Relaxed structures: Li3Au

In Li3Au, every Li atom was replaced by Cu, Zn or Ag. Each began in the structure of Li3Au, and the atoms and the lattice relaxed within its symmetry.

Li3Au (Fm-3m), relaxed in PBE (VASP):
{"group": "Fm-3m", "cell": {"a": 6.29}, "sites": [["Au", "4a", 0, 0, 0], ["Li", "4b", 0, 0, 0.5], ["Li", "8c", 0.25, 0.25, 0.25]]}

Cu3Au (Fm-3m), unstable to distortion according to a learned potential, relaxed in PBEsol (our DFT code):
{"group": "Fm-3m", "cell": {"a": 5.909}, "sites": [["Au", "4a", 0, 0, 0], ["Cu", "4b", 0, 0, 0.5], ["Cu", "8c", 0.25, 0.25, 0.25]]}

Cu3Au (Fm-3m), unstable to distortion according to a learned potential, relaxed in PBE (VASP):
{"group": "Fm-3m", "cell": {"a": 6.022}, "sites": [["Au", "4a", 0, 0, 0], ["Cu", "4b", 0, 0, 0.5], ["Cu", "8c", 0.25, 0.25, 0.25]]}

Zn3Au (Fm-3m), unstable to distortion according to a learned potential, relaxed in PBEsol (our DFT code):
{"group": "Fm-3m", "cell": {"a": 6.169}, "sites": [["Au", "4a", 0, 0, 0], ["Zn", "4b", 0, 0, 0.5], ["Zn", "8c", 0.25, 0.25, 0.25]]}

Zn3Au (Fm-3m), unstable to distortion according to a learned potential, relaxed in PBE (VASP):
{"group": "Fm-3m", "cell": {"a": 6.296}, "sites": [["Au", "4a", 0, 0, 0], ["Zn", "4b", 0, 0, 0.5], ["Zn", "8c", 0.25, 0.25, 0.25]]}

Ag3Au (Fm-3m), unstable to distortion according to a learned potential, relaxed in PBEsol (our DFT code):
{"group": "Fm-3m", "cell": {"a": 6.459}, "sites": [["Ag", "4b", 0, 0, 0.5], ["Ag", "8c", 0.25, 0.25, 0.25], ["Au", "4a", 0, 0, 0]]}

Ag3Au (Fm-3m), unstable to distortion according to a learned potential, relaxed in PBE (VASP):
{"group": "Fm-3m", "cell": {"a": 6.599}, "sites": [["Ag", "4b", 0, 0, 0.5], ["Ag", "8c", 0.25, 0.25, 0.25], ["Au", "4a", 0, 0, 0]]}

Ag3Au (Fm-3m), unstable to distortion according to a learned potential, relaxed in SCAN (VASP):
{"group": "Fm-3m", "cell": {"a": 6.488}, "sites": [["Ag", "4b", 0, 0, 0.5], ["Ag", "8c", 0.25, 0.25, 0.25], ["Au", "4a", 0, 0, 0]]}

Ag3Au (Fm-3m), held on the lattice of Li3Au, relaxed in PBEsol (our DFT code):
{"group": "Fm-3m", "cell": {"a": 6.219}, "sites": [["Ag", "4b", 0, 0, 0.5], ["Ag", "8c", 0.25, 0.25, 0.25], ["Au", "4a", 0, 0, 0]]}

Ag3Au (Fm-3m), held on the lattice of Li3Au, relaxed in PBE (VASP):
{"group": "Fm-3m", "cell": {"a": 6.29}, "sites": [["Ag", "4b", 0, 0, 0.5], ["Ag", "8c", 0.25, 0.25, 0.25], ["Au", "4a", 0, 0, 0]]}
